Relaxed structures: Ba2CoWO6

In Ba2CoWO6, every Ba atom was replaced by Ca, Sr or Pb. Each began in the structure of Ba2CoWO6, and the atoms and the lattice relaxed within its symmetry.

Sr2CoWO6 (Fm-3m), spin-polarized, unstable to distortion according to a learned potential, relaxed in r2SCAN (VASP):
{"group": "Fm-3m", "cell": {"a": 7.907}, "sites": [["Co", "4a", 0, 0, 0], ["O", "24e", 0, 0, 0.2568], ["Sr", "8c", 0.25, 0.25, 0.25], ["W", "4b", 0, 0, 0.5]]}

Pb2CoWO6 (Fm-3m), spin-polarized, unstable to distortion according to a learned potential, relaxed in PBEsol (VASP):
{"group": "Fm-3m", "cell": {"a": 7.911}, "sites": [["Co", "4a", 0, 0, 0], ["O", "24e", 0, 0, 0.256], ["Pb", "8c", 0.25, 0.25, 0.25], ["W", "4b", 0, 0, 0.5]]}

Sr2CoWO6 (Fm-3m), held on the lattice of Ba2CoWO6, spin-polarized, relaxed in r2SCAN (VASP):
{"group": "Fm-3m", "cell": {"a": 8.089}, "sites": [["Co", "4a", 0, 0, 0], ["O", "24e", 0, 0, 0.2598], ["Sr", "8c", 0.25, 0.25, 0.25], ["W", "4b", 0, 0, 0.5]]}

Sr2CoWO6 (Fm-3m), held on the lattice of Ba2CoWO6, spin-polarized, relaxed in PBEsol (VASP):
{"group": "Fm-3m", "cell": {"a": 8.021}, "sites": [["Co", "4a", 0, 0, 0], ["O", "24e", 0, 0, 0.258], ["Sr", "8c", 0.25, 0.25, 0.25], ["W", "4b", 0, 0, 0.5]]}
